Magnetic moments of TlMnGeO4 (Pnma)

The starting structure is that of LiCrSiO4 (Pnma), with Cr replaced by Mn, Si replaced by Ge, and Li replaced by Tl.

Method
VASP relaxed the atoms and the lattice in PBE+U, with PBE PAW potentials (O, Mn_pv, Ge_d, Tl_d), a 520 eV cutoff, Gaussian smearing of 0.05 eV, U = 3.9 eV on Mn d and 2×4×4 k-points along the computed cell's own vectors. r2SCAN was run once at that geometry, with no U, from the same starting spins. The spins are collinear and spin–orbit coupling is left out, so no moment has an orbital part. An atom's moment is the part within a sphere round it, so the atoms' moments needn't add up to the cell's. In a test, such moments on V to Ni lay typically 0.2 to 0.4 μB from measured ordered moments. In a test, a search of spin orders like the one below ended with antiparallel spins for three in four known antiferromagnets, and with parallel ones for seven in eight ferromagnets.

Computing times, on virtual CPUs of a shared Intel Xeon server
Method | k-points | Work | Runs | Total CPU time
PBE+U (VASP) | 2×4×4 | 1 cell of 28 atoms, relaxed | 5 | 5.5 h
r2SCAN (VASP) | 2×4×4 | 1 cell of 28 atoms, fixed geometry | 1 | 1.9 h
A total includes any relaxation, mostly from another method's geometry, and further runs for band edges, spin states, other properties or references, whose cells and meshes can differ.

A machine-learned potential finds that the relaxed structure, once disturbed, distorts and gains about 66 meV per atom or more. In a metal, r2SCAN tends to overstate moments. The PBE+U formation energy is against the pure elements, each relaxed by the same method but with no U on Mn. It includes the fitted corrections of Wang et al. (2021) that the Materials Project uses: −0.687 eV for each O and −1.668 eV for each Mn. In a test on known compounds, such values lay typically 0.05 eV per atom from measured enthalpies, and over 0.18 in one case of ten. It doesn't show whether the crystal is stable against other compounds.

Structure
The crystal is orthorhombic, Pnma (No. 62), with a = 11.203 Å, b = 6.664 Å, c = 5.434 Å. These and the sites are of the conventional cell, and the computed one has 28 atoms.

Element | Site | Position | Spin moment in PBE+U (μB) | Spin moment in r2SCAN (μB)
O | 4c | 0.0445, 1/4, 0.1548 | −0.03 | −0.03
O | 4c | 0.1205, 3/4, 0.2698 | −0.03 | −0.03
O | 8d | 0.3228, 0.0408, 0.2871 | 0.01 | 0.02
Mn | 4c | 0.2158, 1/4, 0.9858 | 4.63 | 4.52
Ge | 4c | 0.3897, 1/4, 0.4425 | 0.02 | 0.02
Tl | 4b | 0, 0, 1/2 | −0.05 | −0.06

Results
Net spin moment of the 28-atom cell: PBE+U gives 19.05 μB, r2SCAN gives 18.73 μB
Formation energy: PBE+U gives −1.707 eV/atom
Volume: PBE+U gives 14.49 Å³ per atom

In PBE+U the state given has parallel spins, and no gap or one of under 0.1 eV. Its spins started with sizes of 5 μB on Mn. The crystal was first relaxed from a start with parallel spins, and two other patterns of signs were then tried at that geometry. The first state is the one given. The nearest other had antiparallel spins that cancel, and lay 4 meV per atom of Mn above it. So small a difference leaves the true order open. The relaxation kept the symmetry of the atoms and their starting spins. Any distortions of under 0.02 Å were then averaged out.